Relaxed structures: Sn2GeSeTe2

The amount of I in Sn2GeSeTe2 was varied, by putting it in place of one Te atom (site 2 of 4) in cells of 24 and 12 atoms. In each cell the atoms and the lattice relaxed.

I substituting for Te (site 2 of 4) in Sn2GeSeTe2 (Cm), 12.5% I, relaxed in PBE (GPAW):
24
Lattice="-2.4533 -4.3186 7.0344 2.4297 -4.3884 -7.0854 11.6892 -2.1442 0.1454" pbc="T T T"
Se 5.49 -6.529 -4.689
Sn 3.601 -4.465 -4.125
Te 1.236 -6.552 -3.553
Sn 10.856 -6.468 -2.693
Te 8.344 -4.344 -2.357
Ge 6.495 -6.551 -1.681
Te 4.276 -8.682 -1.168
Te 4.268 -4.364 -1.156
Sn 2.22 -6.537 -0.512
Sn 2.278 -2.173 -0.395
Se 11.57 -6.47 0.072
Se 11.521 -2.173 0.073
Sn 9.746 -8.66 0.635
Sn 9.708 -4.358 0.645
Te 7.09 -6.515 1.156
I 7.134 -2.136 1.187
Ge 5.113 -8.469 1.88
Ge 5.141 -4.545 1.904
Se 3.232 -6.505 2.435
Sn 1.188 -4.228 2.945
Te 10.439 -8.641 3.617
Sn 8.365 -6.529 4.331
Te 5.885 -4.314 4.681
Ge 4.026 -6.471 5.079

I substituting for Te (site 2 of 4) in Sn2GeSeTe2 (Cm), 25% I, relaxed in PBE (GPAW):
12
Lattice="0 4.2719 0 -2.4178 0 6.9671 12.0212 2.136 0.3101" pbc="T T T"
Sn 10.078 4.272 0.749
I 7.405 2.136 1.316
Ge 5.12 4.272 2.052
Se 3.411 2.136 2.526
Sn 1.092 4.272 2.952
Te -1.123 2.136 3.517
Sn 8.586 2.136 4.496
Te 6.178 4.272 4.783
Ge 4.164 2.136 5.107
Te 2.049 4.272 5.914
Sn -0.098 2.136 6.495
Se 9.549 2.136 7.24
